Relaxed structures: Cu2O

Biaxial strain was applied to Cu2O in the (001) plane. Positive strain is tensile. The atoms and the rest of the lattice relaxed, so that the only stress is the imposed one.

Cu2O (Pn-3m), +0.8% biaxial strain in the (001) plane, relaxed in PBEsol (GPAW):
{"group": "P4_2/nnm", "origin": 2, "cell": {"a": 4.283, "c": 4.188}, "sites": [["Cu", "4f", 0, 0, 0], ["O", "2b", 0.25, 0.75, 0.75]]}

Cu2O (Pn-3m), +1.6% biaxial strain in the (001) plane, relaxed in PBEsol (GPAW):
{"group": "P4_2/nnm", "origin": 2, "cell": {"a": 4.317, "c": 4.127}, "sites": [["Cu", "4f", 0, 0, 0], ["O", "2b", 0.25, 0.75, 0.75]]}

Cu2O (Pn-3m), +2.4% biaxial strain in the (001) plane, relaxed in PBEsol (GPAW):
{"group": "P4_2/nnm", "origin": 2, "cell": {"a": 4.351, "c": 4.065}, "sites": [["Cu", "4f", 0, 0, 0], ["O", "2b", 0.25, 0.75, 0.75]]}

Cu2O (Pn-3m), +2.4% biaxial strain in the (001) plane, other dimensions held, relaxed in PBEsol (GPAW):
{"group": "P4_2/nnm", "origin": 2, "cell": {"a": 4.351, "c": 4.249}, "sites": [["Cu", "4f", 0, 0, 0], ["O", "2b", 0.25, 0.75, 0.75]]}
